Relaxed structures: YSc2InN4

The Sc and Y atoms of YSc2InN4 were arranged in different patterns on the sites that they share. All patterns used one cell of 16 atoms with 6 of these sites, and the atoms and the lattice relaxed.

YSc2InN4 (Cmme), relaxed in PBEsol (GPAW):
{"group": "Cmme", "cell": {"a": 6.498, "b": 9.288, "c": 6.517}, "sites": [["In", "4g", 0, 0.25, 0.2474], ["N", "4e", 0.25, 0.25, 0], ["N", "4f", 0.25, 0.25, 0.5], ["N", "8m", 0, 0.0121, 0.7639], ["Sc", "4a", 0.25, 0, 0], ["Sc", "4g", 0, 0.25, 0.7609], ["Y", "4b", 0.25, 0, 0.5]]}

YSc2InN4 (Cccm), relaxed in PBEsol (GPAW):
{"group": "Cccm", "cell": {"a": 6.516, "b": 9.247, "c": 6.516}, "sites": [["In", "4e", 0.25, 0.25, 0], ["N", "8h", 0, 0.2556, 0.25], ["N", "8l", 0.2394, 0.4882, 0.5], ["Sc", "4b", 0, 0.5, 0.25], ["Sc", "4f", 0.25, 0.25, 0.5], ["Y", "4a", 0, 0, 0.25]]}
